Magnetic moments of Fe7CoCr4O16 (P-4m2)

The starting structure is that of Co3ZnFe8O16 (P-4m2), with the Fe on one of its sites replaced by Cr, Zn replaced by Co, and Co replaced by Fe.

Method
VASP relaxed the atoms and the lattice in PBE+U, with PBE PAW potentials (O, Cr_pv, Fe_pv, Co), a 520 eV cutoff, Gaussian smearing of 0.05 eV, U = 3.7 eV on Cr d, U = 5.3 eV on Fe d, U = 3.32 eV on Co d and 4×4×3 k-points along the computed cell's own vectors. r2SCAN was run once at that geometry, with no U, from the same starting spins. Its potential for Cr has the 3p shell in the core. The spins are collinear and spin–orbit coupling is left out, so no moment has an orbital part. An atom's moment is the part within a sphere round it, so the atoms' moments needn't add up to the cell's. In a test, such moments on V to Ni lay typically 0.2 to 0.4 μB from measured ordered moments. In a test, a search of spin orders like the one below ended with antiparallel spins for three in four known antiferromagnets, and with parallel ones for seven in eight ferromagnets.

Computing times, on virtual CPUs of a shared server
Method | k-points | Work | Runs | Total CPU time
PBE+U (VASP) | 4×4×3 | 1 cell of 28 atoms, relaxed | 20 | 51 h
r2SCAN (VASP) | 4×4×3 | 1 cell of 28 atoms, fixed geometry | 1 | 78 min
A total includes any relaxation, mostly from another method's geometry, and further runs for band edges, spin states, other properties or references, whose cells and meshes can differ.

The PBE+U formation energy is against the pure elements, each relaxed by the same method but with no U on Cr, Fe or Co. It includes the fitted corrections of Wang et al. (2021) that the Materials Project uses: −0.687 eV for each O, −1.999 eV for each Cr, −2.256 eV for each Fe and −1.638 eV for each Co. In a test on known compounds, such values lay typically 0.05 eV per atom from measured enthalpies, and over 0.18 in one case of ten. It doesn't show whether the crystal is stable against other compounds.

Results
Property | Method and value
Net spin moment of the 28-atom cell | PBE+U gives 17.00 μB, r2SCAN gives 14.91 μB
Formation energy | PBE+U gives −1.915 eV/atom
Volume | PBE+U gives 11.14 Å³ per atom

In PBE+U the state given has antiparallel spins that don't cancel, and a gap at the computed k-points. Its spins started with sizes of 4 μB on Cr, 5 μB on Fe and 0.6 μB on Co. The crystal was first relaxed from a start with parallel spins, and two other patterns of signs were then tried at that geometry. The lower lay 89 meV per atom of Co, Cr or Fe below the first state, so it was relaxed in its turn and is the one given. The first had parallel spins, with a net moment of 47.00 μB for this cell. An order that wasn't tried may lie lower. The relaxation kept the symmetry of the atoms and their starting spins. Any distortions of under 0.02 Å were then averaged out. r2SCAN reached another spin state than PBE+U did.

Structure
The crystal is tetragonal, P-4m2 (No. 115), with a = 6.014 Å, c = 8.625 Å. These and the sites are of the conventional cell, and the computed one has 28 atoms.

Element | Site | Position | Spin moment in PBE+U (μB) | Spin moment in r2SCAN (μB)
O | 4k | 0.2739, 1/2, 0.3909 | −0.05 | −0.08
O | 4j | 0, 0.2301, 0.1125 | 0.22 | 0.14
O | 4k | 1/2, 0.2325, 0.1369 | 0.12 | 0.12
O | 4j | 0.2738, 0, 0.3606 | 0.04 | 0.02
Cr | 4k | 1/2, 0.2512, 0.3743 | 2.95 | 2.89
Fe | 4j | 0.2509, 0, 0.1241 | 4.28 | 3.98
Fe | 1d | 0, 0, 1/2 | −3.68 | −3.59
Fe | 2g | 0, 1/2, 0.2519 | −3.67 | −3.75
Co | 1b | 1/2, 1/2, 0 | −2.62 | −2.54